Relaxed structures: MoWO6

The amount of P in strained MoWO6 was varied, by putting it in place of one O atom (next to 1 W) in cells of 32, 16 and 8 atoms. In each cell the atoms and the lattice normal to the strained plane relaxed.

MoWO6 (P4mm), under +1.5% of biaxial strain in the (001) plane, relaxed in PBEsol (Quantum ESPRESSO):
{"group": "P4mm", "cell": {"a": 5.384, "c": 3.918}, "sites": [["Mo", "1b", 0.5, 0.5, 0.9373], ["O", "1a", 0, 0, 0.5083], ["O", "1b", 0.5, 0.5, 0.4978], ["O", "4d", 0.2508, 0.2508, 0.0004], ["W", "1a", 0, 0, 0.0551]]}

MoWO6 (P4mm), under +1.5% of biaxial strain in the (001) plane, relaxed in LDA (ABINIT):
{"group": "P4mm", "cell": {"a": 5.384, "c": 3.842}, "sites": [["Mo", "1b", 0.5, 0.5, 0.9452], ["O", "1a", 0, 0, 0.5085], ["O", "1b", 0.5, 0.5, 0.4956], ["O", "4d", 0.2501, 0.2501, 0.0007], ["W", "1a", 0, 0, 0.0478]]}

P substituting for O (next to 1 W) in MoWO6 (P4mm), under +1.5% of biaxial strain in the (001) plane, 4.17% P, spin-polarized, relaxed in PBEsol (Quantum ESPRESSO):
{"group": "I4mm", "cell": {"a": 10.767, "c": 8.506}, "sites": [["Mo", "8c", 0.2483, 0.2483, 0.536], ["O", "2a", 0, 0, 0.2479], ["O", "4b", 0, 0.5, 0.2572], ["O", "8c", 0.1248, 0.1248, 0.485], ["O", "8c", 0.125, 0.125, 0.0172], ["O", "8c", 0.2402, 0.2402, 0.7356], ["O", "16e", 0.1255, 0.3742, 0.4977], ["P", "2a", 0, 0, 0.7471], ["W", "2a", 0, 0, 0.0267], ["W", "2a", 0, 0, 0.4639], ["W", "4b", 0, 0.5, 0.4617]]}

P substituting for O (next to 1 W) in MoWO6 (P4mm), under +1.5% of biaxial strain in the (001) plane, 8.33% P, spin-polarized, relaxed in PBEsol (Quantum ESPRESSO):
{"group": "I4mm", "cell": {"a": 7.614, "c": 8.684}, "sites": [["Mo", "4b", 0, 0.5, 0.2147], ["O", "2a", 0, 0, 0.0033], ["O", "4b", 0, 0.5, 0.0183], ["O", "8d", 0, 0.2496, 0.2363], ["O", "8d", 0, 0.2517, 0.7636], ["P", "2a", 0, 0, 0.5057], ["W", "2a", 0, 0, 0.2326], ["W", "2a", 0, 0, 0.7928]]}

P substituting for O (next to 1 W) in MoWO6 (P4mm), under +1.5% of biaxial strain in the (001) plane, 16.7% P, spin-polarized, relaxed in PBEsol (Quantum ESPRESSO):
8
Lattice="0 0 -4.9378 0 -5.3836 0 -5.3836 0 0" pbc="T T T"
W 0 -2.692 -4.738
P 0 -2.692 -2.472
O -2.692 0 -2.097
Mo -2.692 0 -0.402
O -4.027 -4.049 -0.042
O -1.357 -4.049 -0.042
O -4.027 -1.335 -0.042
O -1.357 -1.335 -0.042

P substituting for O (next to 1 W) in MoWO6 (P4mm), under +1.5% of biaxial strain in the (001) plane, 16.7% P, spin-polarized, relaxed in LDA (ABINIT):
8
Lattice="0 0 -4.7947 0 -5.3836 0 -5.3836 0 0" pbc="T T T"
W 0 -2.692 -4.611
P 0 -2.692 -2.365
O -2.692 0 -2.07
Mo -2.692 0 -0.377
O -4.029 -4.046 -0.041
O -1.354 -4.046 -0.041
O -4.029 -1.337 -0.041
O -1.354 -1.337 -0.041
